Crystal record: Mg2La4IrRh5Ga8 (Fmm2)

Mg2La4IrRh5Ga8 was built from MgLa2Ir3Ga4 (P-4m2) by replacing 83.3% of the Ir by Rh in an ordered pattern.

VASP relaxed the cell in r2SCAN, with PBE PAW potentials (Mg, Ga_d, Rh_pv, La, Ir), a 450 eV cutoff, Gaussian smearing of 0.1 eV. A copy was also relaxed with PBEsol (VASP) and the machine-learned potential PET-OMAD-S.

Computing times, on virtual CPUs of a shared Intel Xeon server
Method | k-points | One run
r2SCAN (VASP) | 5×5×5 | 5.3 min on 16 CPUs
PBEsol (VASP) | 5×5×5 | 3 min on 16 CPUs
PET-OMAD-S | n/a | under 1 s on 1 CPU
One run is the wall time to compute the 20-atom cell from scratch, at fixed geometry with those k-points, plus any analysis of its bands, orbitals and charges, which differs between methods.

The density of states is a broadened average over interpolated bands, and can be 20% or more from the value at the Fermi level itself. The k-mesh alone can make changes of about 3% in the density of states, so its trend here is hardly resolved.

data_Mg2La4IrRh5Ga8
_symmetry_space_group_name_H-M 'Fmm2'
_symmetry_Int_Tables_number 42
_cell_length_a 8.201
_cell_length_b 8.546
_cell_length_c 22.344
_cell_angle_alpha 90
_cell_angle_beta 90
_cell_angle_gamma 90
loop_
_atom_site_label
_atom_site_fract_x
_atom_site_fract_y
_atom_site_fract_z
Mg1 0 0.2498 0.2513
Ga1 0.2496 0 0.0016
Ga2 0 0.2497 0.4991
Ga3 0.25 0.25 0.178
Ga4 0 0 0.3208
Ga5 0 0 0.8204
La1 0.25 0.25 0.3837
La2 0 0 0.6179
La3 0 0 0.1177
Rh1 0.2497 0 0.2486
Rh2 0.25 0.25 0.0638
Ir1 0 0 0.435
Rh3 0 0 0.9358

Formation energy (eV/atom): r2SCAN gives −0.739, PBEsol gives −0.660, PET-OMAD-S gives −0.666
Volume per atom (Å³): r2SCAN gives 19.58, PBEsol gives 19.10, PET-OMAD-S gives 19.00
Density of states within 0.4 eV of E_F (states/eV per atom): r2SCAN gives 0.66, PBEsol gives 0.69

It has no band gap in r2SCAN.

At 0 K, PET-OMAD-S finds a vibration that is very soft or unstable.